Computed properties of PtAl7 (Fm-3m)

PtAl7 was derived from AgAl7 (Fm-3m) by replacing Ag by Pt.

r2SCAN: meta-GGA DFT (our DFT code), gave the structure
PBEsol: plane-wave DFT (our DFT code), relaxed for itself

Computing times, on virtual CPUs of a shared AMD EPYC server
Method | k-points | One run
r2SCAN (our DFT code) | 8×8×8 | 18 s on 1 CPU
PBEsol (our DFT code) | 8×8×8 | 14 s on 1 CPU
r2SCAN+SOC (our DFT code) | 8×8×8 | 39 s on 1 CPU
HSE06 (our DFT code) | 7×7×7 | 39 s on 4 CPUs
RPA@r2SCAN (VASP) | n/a | not given
One run is the wall time to compute the 8-atom cell from scratch, at fixed geometry with those k-points, plus any analysis of its bands, orbitals and charges, which differs between methods. The RPA's time for a cell covers about twenty starts of its program, on the primitive cell and several k-meshes, which count as one run.

The resistivity is only the part that phonons cause in a perfect, ordered crystal, by the Boltzmann equation with harmonic phonons and no thermal expansion. In tests, half of 74 compounds measured 1.1 to 2 times r2SCAN's value, or 1.2 to 2.1 times PBEsol's, in part from their defects. A quarter measured more, carbides often several times as much, and a few about a third less than was computed. Spin-orbit coupling is left out, and can matter with Pt: in tests with Ta, W, Re, Ir and Pt, leaving it out put the resistivity 4 to 36% low.

The crystal is cubic (Fm-3m). Its primitive cell in fractional coordinates:
a, b, c = 5.575, 5.575, 5.575 Å; α, β, γ = 60°, 60°, 60°
Al 0.5 0.5 0.5
Al 0.5 0 0
Al 0.5 0 0.5
Al 0 0.5 0.5
Al 0 0.5 0
Al 0.5 0.5 0
Al 0 0 0.5
Pt 0 0 0

Property | Method and value
Formation energy (eV/atom) | r2SCAN gives −0.259, PBEsol gives −0.245
Volume per atom (Å³) | r2SCAN gives 15.31, PBEsol gives 15.39
Resistivity from phonons at 300 K (mean over directions), in μΩ cm | r2SCAN gives 10.26, PBEsol gives 10.68
Bulk modulus (GPa) | PBEsol gives 113

It has no band gap in r2SCAN, and the states at the Fermi level are mainly Al p and Al s. It has none in HSE06 either. The machine-learned potential PET-OMat-S disagrees on the bulk modulus, giving 83 GPa.

At 0 K, r2SCAN finds no imaginary vibration in a supercell of 64 atoms. The RPA's numerical error is about 5 meV per atom in a crystal with a clear gap and 15 in one without, or at times three times that, so it doesn't resolve smaller differences. In RPA@r2SCAN (VASP), at the r2SCAN geometry, this crystal's formation energy from the elements is −0.256 eV/atom.